Relaxed structures: YScGaN3

In YScGaN3, one Ga atom in 4 was replaced by Cd, Sn or Pb. All runs used one cell of 24 atoms, in which the atoms and the lattice relaxed.

Cd substituting for Ga in YScGaN3 (P3m1), 1 in 4, spin-polarized, relaxed in PBEsol (VASP):
{"group": "P3m1", "cell": {"a": 6.539, "c": 7.719}, "sites": [["Cd", "1a", 0, 0, 0.3277], ["Ga", "3d", 0.5006, 0.0011, 0.329], ["N", "1a", 0, 0, 0.8457], ["N", "1b", "1/3", "2/3", 0.4779], ["N", "1c", "2/3", "1/3", 0.1712], ["N", "3d", 0.0011, 0.5005, 0.8453], ["N", "3d", 0.1744, 0.3487, 0.1661], ["N", "3d", 0.3504, 0.1752, 0.4837], ["Sc", "1b", "1/3", "2/3", 0.0104], ["Sc", "3d", 0.3322, 0.1661, 0.0166], ["Y", "1c", "2/3", "1/3", 0.6693], ["Y", "3d", 0.1663, 0.3327, 0.6584]]}

Sn substituting for Ga in YScGaN3 (P3m1), 1 in 4, relaxed in PBEsol (VASP):
{"group": "P3m1", "cell": {"a": 6.464, "c": 7.821}, "sites": [["Ga", "3d", 0.0005, 0.5003, 0.328], ["N", "1a", 0, 0, 0.847], ["N", "1b", "1/3", "2/3", 0.4743], ["N", "1c", "2/3", "1/3", 0.1765], ["N", "3d", 0.168, 0.336, 0.1735], ["N", "3d", 0.3361, 0.1681, 0.4777], ["N", "3d", 0.5004, 0.0008, 0.8476], ["Sc", "1b", "1/3", "2/3", 0.0121], ["Sc", "3d", 0.3375, 0.1688, 0.0082], ["Sn", "1a", 0, 0, 0.3263], ["Y", "1c", "2/3", "1/3", 0.6617], ["Y", "3d", 0.1677, 0.3355, 0.6656]]}
